Cubic Cu3BiSe4 from first principles

This crystal was built from Cu3AsSe4 (P-43m) by replacing As by Bi.

We optimised the atoms and lattice with plane-wave r2SCAN in our DFT code, keeping the symmetry. We then ran the hybrid HSE06 (our DFT code) on the result. For comparison we relaxed it with PBEsol (VASP).

Computing times, on virtual CPUs of a shared AMD EPYC server
Method | k-points | One run
r2SCAN (our DFT code) | 7×7×7 | 44 s on 1 CPU
PBEsol (VASP) | 7×7×7 | not given
v2-sregTM (VASP) | 7×7×7 | not given
HSE06 (our DFT code) | 6×6×6 | 67 s on 8 CPUs
One run is the wall time to compute the 8-atom cell from scratch, at fixed geometry with those k-points, plus any analysis of its bands, orbitals and charges, which differs between methods.

HSE06 tends to make a metal's bands too wide and its moments too large, so a GGA is often nearer to measurement. The density of states is a broadened average over interpolated bands, and can be 20% or more from the value at the Fermi level itself.

Formation energy (eV/atom): r2SCAN gives −0.225, PBEsol gives −0.151
Volume per atom (Å³): r2SCAN gives 23.41, PBEsol gives 22.88
Bulk modulus (GPa): PBEsol gives 67
Density of states at E_F (states/eV per atom): r2SCAN gives 0.60, HSE06 gives 0.30, PBEsol gives 0.61
Shear modulus (GPa): PBEsol gives 15
Debye temperature from elasticity (K): PBEsol gives 178

It has no band gap in r2SCAN, and the states at the Fermi level are mainly Se p and Cu d. It has none in HSE06 either.

At 0 K, PBEsol finds no imaginary vibration at the zone centre.

The crystal is cubic (P-43m). Its primitive cell in JSON:
{"lattice_angstrom": [[5.7214, 0.0, 0.0], [0.0, 5.7214, 0.0], [0.0, 0.0, 5.7214]], "species": ["Cu", "Cu", "Cu", "Bi", "Se", "Se", "Se", "Se"], "fractional": [[0.0, 0.5, 0.5], [0.5, 0.0, 0.5], [0.5, 0.5, 0.0], [0.0, 0.0, 0.0], [0.2749, 0.2749, 0.2749], [0.2749, 0.7251, 0.7251], [0.7251, 0.7251, 0.2749], [0.7251, 0.2749, 0.7251]]}